Relaxed structures: Si2CSn

In Si2CSn, a fraction x of the Sn atoms was replaced by Ge. Every composition used one cell of 12 atoms with 3 of these sites, and the atoms and the lattice relaxed.

Si6C3Sn2Ge (Cm), relaxed in PBE:
{"group": "Cm", "cell": {"a": 6.347, "b": 10.999, "c": 6.409, "beta": 109.28}, "sites": [["C", "2a", 0.0717, 0.5, 0.7701], ["C", "4b", 0.0995, 0.1555, 0.7723], ["Ge", "2a", 0.2194, 0, 0.6616], ["Si", "2a", 0.0802, 0, 0.2499], ["Si", "2a", 0.1935, 0.5, 0.0858], ["Si", "4b", 0.078, 0.3312, 0.2271], ["Si", "4b", 0.1969, 0.1619, 0.0869], ["Sn", "4b", 0.2182, 0.3325, 0.655]]}

Si6C3Sn2Ge (Cm), relaxed in r2SCAN:
{"group": "Cm", "cell": {"a": 6.304, "b": 10.925, "c": 6.369, "beta": 109.27}, "sites": [["C", "2a", 0.0713, 0.5, 0.7697], ["C", "4b", 0.0994, 0.1553, 0.7719], ["Ge", "2a", 0.2192, 0, 0.6613], ["Si", "2a", 0.0805, 0, 0.2506], ["Si", "2a", 0.1935, 0.5, 0.0859], ["Si", "4b", 0.0782, 0.3312, 0.2277], ["Si", "4b", 0.197, 0.1619, 0.0869], ["Sn", "4b", 0.2181, 0.3325, 0.6547]]}

Si6C3SnGe2 (Cm), relaxed in r2SCAN:
{"group": "Cm", "cell": {"a": 6.209, "b": 10.758, "c": 6.289, "beta": 109.21}, "sites": [["C", "2a", 0.3921, 0, 0.2321], ["C", "4b", 0.4212, 0.3217, 0.2343], ["Ge", "4b", 0.2817, 0.1659, 0.3422], ["Si", "2a", 0.302, 0, 0.913], ["Si", "2a", 0.4199, 0.5, 0.774], ["Si", "4b", 0.3054, 0.3286, 0.9144], ["Si", "4b", 0.4187, 0.1648, 0.7513], ["Sn", "2a", 0.2819, 0.5, 0.3466]]}

Si2CGe (R3m), relaxed in PBE:
{"group": "R3m", "cell": {"a": 3.557, "c": 17.739}, "sites": [["C", "3a", 0, 0, 0.2542], ["Ge", "3a", 0, 0, 0.8853], ["Si", "3a", 0, 0, 0.3617], ["Si", "3a", 0, 0, 0.7488]]}
